Relaxed structures: In2PBi

In In2PBi, every In atom was replaced by Sb, Au or Tl. Each began in the structure of In2PBi, and the atoms and the lattice relaxed within its symmetry.

In2PBi (I-42d), relaxed in r2SCAN (VASP):
{"group": "I-42d", "cell": {"a": 6.341, "c": 12.499}, "sites": [["Bi", "4a", 0, 0, 0], ["In", "8d", 0.2073, 0.75, 0.625], ["P", "4b", 0, 0, 0.5]]}

In2PBi (I-42d), relaxed in PBEsol (GPAW):
{"group": "I-42d", "cell": {"a": 6.296, "c": 12.398}, "sites": [["Bi", "4a", 0, 0, 0], ["In", "8d", 0.207, 0.75, 0.625], ["P", "4b", 0, 0, 0.5]]}

Sb2PBi (I-42d), unstable to distortion according to a learned potential, relaxed in PBEsol (GPAW):
{"group": "I-42d", "cell": {"a": 8.175, "c": 6.137}, "sites": [["Bi", "4a", 0, 0, 0], ["P", "4b", 0, 0, 0.5], ["Sb", "8d", 0.2148, 0.75, 0.625]]}

Au2PBi (I-42d), relaxed in PBEsol (GPAW):
{"group": "I-42d", "cell": {"a": 4.983, "c": 15.072}, "sites": [["Au", "8d", 0.1457, 0.75, 0.625], ["Bi", "4a", 0, 0, 0], ["P", "4b", 0, 0, 0.5]]}

Tl2PBi (I-42d), relaxed in PBEsol (GPAW):
{"group": "I-42d", "cell": {"a": 6.445, "c": 12.625}, "sites": [["Bi", "4a", 0, 0, 0], ["P", "4b", 0, 0, 0.5], ["Tl", "8d", 0.2073, 0.75, 0.625]]}

Au2PBi (I-42d), held on the lattice of In2PBi, relaxed in r2SCAN (VASP):
{"group": "I-42d", "cell": {"a": 6.343, "c": 12.496}, "sites": [["Au", "8d", 0.1626, 0.75, 0.625], ["Bi", "4a", 0, 0, 0], ["P", "4b", 0, 0, 0.5]]}

Au2PBi (I-42d), held on the lattice of In2PBi, relaxed in PBEsol (GPAW):
{"group": "I-42d", "cell": {"a": 6.297, "c": 12.394}, "sites": [["Au", "8d", 0.1722, 0.75, 0.625], ["Bi", "4a", 0, 0, 0], ["P", "4b", 0, 0, 0.5]]}
